Relaxed structures: Sn2GeSe6

Sheets with different numbers of layers were taken from layered Sn2GeSe6, stacked as in the bulk. Each sheet stands free in vacuum, and its atoms and in-plane lattice relaxed.

A sheet of Sn2GeSe6 (C2/m), 1 layer, relaxed in PBE+D3(BJ) (VASP):
9
Lattice="9.9243 0.0027 0 -0.7114 3.6871 0 0 0 16.2564" pbc="T T F"
Se 4.949 2.867 6.503
Se 2.02 0.39 6.574
Se 8.606 1.66 6.592
Ge 0 0 8.128
Sn 6.41 1.237 8.108
Sn 2.803 2.453 8.148
Se 0.607 2.029 9.665
Se 7.193 3.3 9.682
Se 4.264 0.823 9.754

A sheet of Sn2GeSe6 (C2/m), 2 layers, relaxed in PBE+D3(BJ) (VASP):
18
Lattice="9.9461 0.0011 0 -0.7135 3.6981 0 0 0 22.2" pbc="T T F"
Se 4.945 2.872 6.503
Se 2.034 0.392 6.601
Se 8.632 1.665 6.581
Sn 6.429 1.24 8.086
Ge 9.229 3.699 8.123
Sn 2.812 2.46 8.177
Se 0.595 2.033 9.67
Se 7.207 3.308 9.66
Se 4.3 0.83 9.763
Se 2.118 0.409 12.437
Se 8.444 1.629 12.54
Se 5.109 2.904 12.53
Sn 2.893 2.476 14.023
Ge 6.422 1.239 14.077
Sn 9.222 3.697 14.114
Se 4.384 0.846 15.599
Se 7.019 3.272 15.619
Se 0.76 2.065 15.697
